Relaxed structures: SrSi6

In SrSi6, a fraction x of the Sr atoms was replaced by Ba. Every composition used one cell of 14 atoms with 2 of these sites, and the atoms and the lattice relaxed.

SrSi6 (Cmcm), relaxed in LDA (VASP):
{"group": "Cmcm", "cell": {"a": 4.459, "b": 10.131, "c": 11.498}, "sites": [["Si", "8f", 0, 0.0228, 0.6024], ["Si", "8f", 0, 0.2469, 0.5374], ["Si", "8f", 0, 0.444, 0.6464], ["Sr", "4c", 0, 0.2709, 0.25]]}

BaSi6 (Cmcm), relaxed in LDA (VASP):
{"group": "Cmcm", "cell": {"a": 4.454, "b": 10.287, "c": 11.82}, "sites": [["Ba", "4c", 0, 0.274, 0.25], ["Si", "8f", 0, 0.0226, 0.5991], ["Si", "8f", 0, 0.2467, 0.5372], ["Si", "8f", 0, 0.4414, 0.6468]]}
